Relaxed structures: KCrSeTe

Films of KCrSeTe with (11-20) faces were cut to different thicknesses. Each has the bulk's composition, and bare surfaces. Indices refer to the conventional cell of the ordered crystal (R3m). The in-plane lattice was held at the bulk's, and all atoms relaxed.

The (11-20) surface of KCrSeTe (R3m), 3.9 Å film, spin-polarized, relaxed in r2SCAN:
8
Lattice="8.0313 -0.005 0 -1.9775 6.6206 0 0 0 14.9638" pbc="T T F"
K -0.945 3.592 6.118
Te 2.227 1.239 6.267
Se 4.192 5.312 6.584
Cr 2.309 6.603 7.401
Cr 3.298 3.293 7.563
Se 5.18 2.002 8.38
Te 1.238 4.549 8.697
K 0.043 0.282 8.846

The (11-20) surface of KCrSeTe (R3m), 3.9 Å film, spin-polarized, relaxed in PBEsol:
8
Lattice="7.9233 0 0 -1.9469 6.5182 0 0 0 14.9638" pbc="T T F"
Te 2.238 1.208 6.226
K -0.914 3.548 6.18
Se 4.089 5.238 6.532
Cr 2.275 6.502 7.434
Cr 3.248 3.243 7.53
Se 5.062 1.979 8.432
Te 1.265 4.467 8.738
K 0.06 0.288 8.784

The (11-20) surface of KCrSeTe (R3m), 5.9 Å film, spin-polarized, relaxed in r2SCAN:
12
Lattice="8.0313 -0.005 0 -1.9775 6.6206 0 0 0 16.9275" pbc="T T F"
K 6.885 3.324 5.947
Te 2.434 1.774 6.326
Se 4.107 5.003 6.554
Cr 4.335 0.027 6.945
K 0.12 0.122 8.464
Se 5.341 1.759 8.464
Cr 3.336 3.393 8.464
Te 1.023 4.841 8.464
Cr 4.335 0.027 9.982
Se 4.107 5.003 10.374
Te 2.434 1.774 10.602
K 6.885 3.324 10.98

The (11-20) surface of KCrSeTe (R3m), 5.9 Å film, spin-polarized, relaxed in PBEsol:
12
Lattice="7.9233 0 0 -1.9469 6.5182 0 0 0 16.9275" pbc="T T F"
K 6.779 3.251 5.964
Te 2.422 1.767 6.401
Se 4.03 4.932 6.55
Cr 4.279 0.032 6.99
K 0.111 0.096 8.464
Se 5.266 1.748 8.464
Cr 3.327 3.373 8.464
Te 1.029 4.75 8.464
Cr 4.279 0.032 9.938
Se 4.03 4.932 10.378
Te 2.422 1.767 10.527
K 6.779 3.251 10.964

The (11-20) surface of KCrSeTe (R3m), 7.9 Å film, spin-polarized, relaxed in r2SCAN:
16
Lattice="8.0313 -0.005 0 -1.9775 6.6206 0 0 0 18.8913" pbc="T T F"
K 6.912 3.311 6.033
Te 2.446 1.736 6.265
Se 4.086 4.997 6.487
Cr 4.377 0.053 6.93
K 0.055 0.08 8.231
Cr 3.304 3.379 8.36
Se 5.244 1.663 8.54
Te 1.127 5.029 8.513
Te 2.116 1.719 10.379
Se 4.256 4.973 10.351
Cr 4.293 0.069 10.531
K -0.934 3.39 10.66
Cr 3.388 3.363 11.962
Se 5.075 1.687 12.404
Te 1.457 5.047 12.626
K 7.901 0 12.859

The (11-20) surface of KCrSeTe (R3m), 7.9 Å film, spin-polarized, relaxed in PBEsol:
16
Lattice="7.9233 0 0 -1.9469 6.5182 0 0 0 18.8913" pbc="T T F"
K 6.807 3.239 6.086
Te 2.432 1.741 6.351
Se 4.003 4.903 6.524
Cr 4.319 0.057 6.973
K 0.054 0.068 8.23
Cr 3.282 3.346 8.408
Te 1.127 4.959 8.546
Se 5.168 1.642 8.568
Te 2.101 1.7 10.345
Se 4.195 4.901 10.323
Cr 4.256 0.087 10.483
K -0.92 3.327 10.662
Cr 3.346 3.316 11.918
Se 4.977 1.643 12.367
Te 1.458 5 12.54
K 5.833 6.498 12.806
